Relaxed structures: HfTaC2

Films of HfTaC2 with (110) faces were cut to different thicknesses. Each has the bulk's composition, and bare surfaces. Indices refer to the conventional cell of the ordered crystal (P4/mmm). On the cubic axes of the simpler crystal in which Hf and Ta aren't told apart, (110) is of the type {100}. The in-plane lattice was held at the bulk's, and all atoms relaxed.

The (110) surface of HfTaC2 (P4/mmm), 4.5 Å film, relaxed in PBEsol (VASP):
8
Lattice="4.5014 0 0 0 4.5229 0 0 0 15.2614" pbc="T T F"
C 0 0 6.486
Hf 2.251 0 6.521
C 2.251 2.261 6.488
Ta 0 2.261 6.644
Ta 0 0 8.617
Hf 2.251 2.261 8.741
C 2.251 0 8.773
C 0 2.261 8.776

The (110) surface of HfTaC2 (P4/mmm), 6.8 Å film, relaxed in PBEsol (VASP):
12
Lattice="4.5014 0 0 0 4.5229 0 0 0 17.5229" pbc="T T F"
C 0 0 6.479
Hf 2.251 0 6.549
C 2.251 2.261 6.469
Ta 0 2.261 6.674
Ta 0 0 8.761
C 2.251 0 8.761
C 0 2.261 8.761
Hf 2.251 2.261 8.761
Ta 0 2.261 10.849
C 0 0 11.043
Hf 2.251 0 10.974
C 2.251 2.261 11.054

The (110) surface of HfTaC2 (P4/mmm), 9.0 Å film, relaxed in PBEsol (VASP):
16
Lattice="4.5014 0 0 0 4.5229 0 0 0 19.7843" pbc="T T F"
C 0 0 6.501
Hf 2.251 0 6.542
C 2.251 2.261 6.474
Ta 0 2.261 6.665
C 2.251 0 8.719
C 0 2.261 8.726
Ta 0 0 8.814
Hf 2.251 2.261 8.791
Hf 2.251 0 10.993
Ta 0 2.261 10.971
C 0 0 11.058
C 2.251 2.261 11.066
Ta 0 0 13.119
Hf 2.251 2.261 13.243
C 2.251 0 13.31
C 0 2.261 13.283

The (110) surface of HfTaC2 (P4/mmm), 11.3 Å film, relaxed in PBEsol (VASP):
20
Lattice="4.5014 0 0 0 4.5229 0 0 0 22.0458" pbc="T T F"
C 0 0 6.509
C 2.251 2.261 6.475
Hf 2.251 0 6.553
Ta 0 2.261 6.671
C 2.251 0 8.73
C 0 2.261 8.74
Ta 0 0 8.805
Hf 2.251 2.261 8.803
C 0 0 11.023
Hf 2.251 0 11.023
Ta 0 2.261 11.023
C 2.251 2.261 11.023
Ta 0 0 13.24
Hf 2.251 2.261 13.242
C 2.251 0 13.316
C 0 2.261 13.306
Ta 0 2.261 15.375
C 0 0 15.537
Hf 2.251 0 15.493
C 2.251 2.261 15.571
